Relaxed structures: Pb4SSe3

The S and Se atoms of Pb4SSe3 were arranged in different patterns on the sites that they share. All patterns used one cell of 16 atoms with 8 of these sites, and the atoms and the lattice relaxed.

Pb4SSe3 (Pmm2), relaxed in PBEsol (GPAW):
{"group": "Pmm2", "cell": {"a": 4.276, "b": 12.097, "c": 4.277}, "sites": [["Pb", "1c", 0.5, 0, 0.7419], ["Pb", "1d", 0.5, 0.5, 0.7494], ["Pb", "2g", 0, 0.245, 0.2496], ["S", "1a", 0, 0, 0.2557], ["Se", "1b", 0, 0.5, 0.2512], ["Se", "2h", 0.5, 0.249, 0.7513]]}
